YBiO2Cl2 (Pmm2)

This crystal was modelled from LaOCl (P4/nmm) by replacing La by Y, then making a 3 + 3 superlattice of Y and Bi (100) planes.

The geometry is from LDA (VASP, 520 eV cutoff) under symmetry constraints.

Computing times, on virtual CPUs of a shared server
Method | k-points | One run
LDA (VASP) | 5×3×2 | 6.7 min on 1 CPU
One run is the wall time to compute the 18-atom cell from scratch, at fixed geometry with those k-points, plus any analysis of its bands, orbitals and charges, which differs between methods.

Spin-orbit coupling is left out of the properties listed below, though the crystal holds Bi.

{"space_group": "Pmm2 (No. 25)", "abc_angstrom": [3.794, 11.493, 6.997], "angles": [90, 90, 90], "sites": [["O", "2g", 0, 0.1662, 0.0037], ["O", "1b", 0, 0.5, 0.0058], ["O", "1c", 0.5, 0, 0.0026], ["O", "2h", 0.5, 0.3331, 0.0001], ["Cl", "1a", 0, 0, 0.6366], ["Cl", "2g", 0, 0.35, 0.6371], ["Cl", "2h", 0.5, 0.1856, 0.3568], ["Cl", "1d", 0.5, 0.5, 0.3515], ["Bi", "2h", 0.5, 0.1703, 0.8263], ["Y", "1d", 0.5, 0.5, 0.8381], ["Bi", "1a", 0, 0, 0.1772], ["Y", "2g", 0, 0.3369, 0.1701]]}

Method | Band gap (eV) | Formation energy (eV/atom) | Volume per atom (Å³) | Harmonic-mean electron mass (m_e)
LDA | 3.47 | −2.526 | 16.95 | 0.713

In LDA the gap is indirect; the valence edge is mainly Cl p and O p. The machine-learned potential SevenNet-0 has no result, as it relaxes the crystal to another structure.